Relaxed structures: Ti4C3O

In Ti4C3O, every Ti atom was replaced by V, Zr or Hf. Each began in the structure of Ti4C3O, and the atoms and the lattice relaxed within its symmetry.

Ti4C3O (Cmmm), relaxed in optPBE-vdW (VASP):
{"group": "Cmmm", "cell": {"a": 6.159, "b": 8.665, "c": 3.056}, "sites": [["C", "2c", 0, 0.5, 0.5], ["C", "4e", 0.25, 0.25, 0], ["O", "2d", 0, 0, 0.5], ["Ti", "4g", 0.2376, 0.5, 0], ["Ti", "4j", 0, 0.2527, 0.5]]}

Ti4C3O (Cmmm), relaxed in BLYP+U (VASP):
{"group": "Cmmm", "cell": {"a": 6.268, "b": 8.827, "c": 3.113}, "sites": [["C", "2c", 0, 0.5, 0.5], ["C", "4e", 0.25, 0.25, 0], ["O", "2d", 0, 0, 0.5], ["Ti", "4g", 0.2365, 0.5, 0], ["Ti", "4j", 0, 0.2534, 0.5]]}

Ti4C3O (Cmmm), relaxed in r2SCAN+rVV10 (our DFT code):
{"group": "Cmmm", "cell": {"a": 6.111, "b": 8.602, "c": 3.033}, "sites": [["C", "2c", 0, 0.5, 0.5], ["C", "4e", 0.25, 0.25, 0], ["O", "2d", 0, 0, 0.5], ["Ti", "4g", 0.2379, 0.5, 0], ["Ti", "4j", 0, 0.2526, 0.5]]}

Ti4C3O (Cmmm), relaxed in HISS (our DFT code):
{"group": "Cmmm", "cell": {"a": 6.068, "b": 8.547, "c": 3.01}, "sites": [["C", "2c", 0, 0.5, 0.5], ["C", "4e", 0.25, 0.25, 0], ["O", "2d", 0, 0, 0.5], ["Ti", "4g", 0.2362, 0.5, 0], ["Ti", "4j", 0, 0.2529, 0.5]]}

Ti4C3O (Cmmm), relaxed in vdW-DF (SIESTA):
{"group": "Cmmm", "cell": {"a": 6.213, "b": 8.737, "c": 3.082}, "sites": [["C", "2c", 0, 0.5, 0.5], ["C", "4e", 0.25, 0.25, 0], ["O", "2d", 0, 0, 0.5], ["Ti", "4g", 0.2367, 0.5, 0], ["Ti", "4j", 0, 0.253, 0.5]]}

V4C3O (Cmmm), relaxed in PBEsol (our DFT code):
{"group": "Cmmm", "cell": {"a": 5.837, "b": 8.289, "c": 2.923}, "sites": [["C", "2c", 0, 0.5, 0.5], ["C", "4e", 0.25, 0.25, 0], ["O", "2d", 0, 0, 0.5], ["V", "4g", 0.2259, 0.5, 0], ["V", "4j", 0, 0.2623, 0.5]]}

V4C3O (Cmmm), relaxed in r2SCAN+rVV10 (our DFT code):
{"group": "Cmmm", "cell": {"a": 5.854, "b": 8.33, "c": 2.941}, "sites": [["C", "2c", 0, 0.5, 0.5], ["C", "4e", 0.25, 0.25, 0], ["O", "2d", 0, 0, 0.5], ["V", "4g", 0.2251, 0.5, 0], ["V", "4j", 0, 0.2634, 0.5]]}

V4C3O (Cmmm), relaxed in HSE06 (our DFT code):
{"group": "Cmmm", "cell": {"a": 5.801, "b": 8.279, "c": 2.941}, "sites": [["C", "2c", 0, 0.5, 0.5], ["C", "4e", 0.25, 0.25, 0], ["O", "2d", 0, 0, 0.5], ["V", "4g", 0.2221, 0.5, 0], ["V", "4j", 0, 0.2654, 0.5]]}

Hf4C3O (Cmmm), relaxed in optPBE-vdW (VASP):
{"group": "Cmmm", "cell": {"a": 6.585, "b": 9.262, "c": 3.276}, "sites": [["C", "2c", 0, 0.5, 0.5], ["C", "4e", 0.25, 0.25, 0], ["Hf", "4g", 0.2374, 0.5, 0], ["Hf", "4j", 0, 0.2539, 0.5], ["O", "2d", 0, 0, 0.5]]}

Hf4C3O (Cmmm), relaxed in BLYP+U (VASP):
{"group": "Cmmm", "cell": {"a": 6.645, "b": 9.337, "c": 3.303}, "sites": [["C", "2c", 0, 0.5, 0.5], ["C", "4e", 0.25, 0.25, 0], ["Hf", "4g", 0.2362, 0.5, 0], ["Hf", "4j", 0, 0.254, 0.5], ["O", "2d", 0, 0, 0.5]]}

Hf4C3O (Cmmm), relaxed in r2SCAN+rVV10 (our DFT code):
{"group": "Cmmm", "cell": {"a": 6.538, "b": 9.197, "c": 3.252}, "sites": [["C", "2c", 0, 0.5, 0.5], ["C", "4e", 0.25, 0.25, 0], ["Hf", "4g", 0.2376, 0.5, 0], ["Hf", "4j", 0, 0.2538, 0.5], ["O", "2d", 0, 0, 0.5]]}

Hf4C3O (Cmmm), relaxed in HISS (our DFT code):
{"group": "Cmmm", "cell": {"a": 6.54, "b": 9.195, "c": 3.251}, "sites": [["C", "2c", 0, 0.5, 0.5], ["C", "4e", 0.25, 0.25, 0], ["Hf", "4g", 0.2368, 0.5, 0], ["Hf", "4j", 0, 0.2538, 0.5], ["O", "2d", 0, 0, 0.5]]}

Hf4C3O (Cmmm), relaxed in vdW-DF (SIESTA):
{"group": "Cmmm", "cell": {"a": 6.641, "b": 9.334, "c": 3.301}, "sites": [["C", "2c", 0, 0.5, 0.5], ["C", "4e", 0.25, 0.25, 0], ["Hf", "4g", 0.2361, 0.5, 0], ["Hf", "4j", 0, 0.2542, 0.5], ["O", "2d", 0, 0, 0.5]]}

Zr4C3O (Cmmm), held on the lattice of Ti4C3O, relaxed in r2SCAN (our DFT code):
{"group": "Cmmm", "cell": {"a": 6.121, "b": 8.618, "c": 3.039}, "sites": [["C", "2c", 0, 0.5, 0.5], ["C", "4e", 0.25, 0.25, 0], ["O", "2d", 0, 0, 0.5], ["Zr", "4g", 0.2451, 0.5, 0], ["Zr", "4j", 0, 0.2509, 0.5]]}

Zr4C3O (Cmmm), held on the lattice of Ti4C3O, relaxed in PBEsol (our DFT code):
{"group": "Cmmm", "cell": {"a": 6.076, "b": 8.549, "c": 3.017}, "sites": [["C", "2c", 0, 0.5, 0.5], ["C", "4e", 0.25, 0.25, 0], ["O", "2d", 0, 0, 0.5], ["Zr", "4g", 0.2461, 0.5, 0], ["Zr", "4j", 0, 0.2506, 0.5]]}

Zr4C3O (Cmmm), held on the lattice of Ti4C3O, relaxed in r2SCAN+rVV10 (our DFT code):
{"group": "Cmmm", "cell": {"a": 6.111, "b": 8.602, "c": 3.033}, "sites": [["C", "2c", 0, 0.5, 0.5], ["C", "4e", 0.25, 0.25, 0], ["O", "2d", 0, 0, 0.5], ["Zr", "4g", 0.2453, 0.5, 0], ["Zr", "4j", 0, 0.2509, 0.5]]}

Zr4C3O (Cmmm), held on the lattice of Ti4C3O, relaxed in HSE06 (our DFT code):
{"group": "Cmmm", "cell": {"a": 6.09, "b": 8.57, "c": 3.022}, "sites": [["C", "2c", 0, 0.5, 0.5], ["C", "4e", 0.25, 0.25, 0], ["O", "2d", 0, 0, 0.5], ["Zr", "4g", 0.2452, 0.5, 0], ["Zr", "4j", 0, 0.2509, 0.5]]}
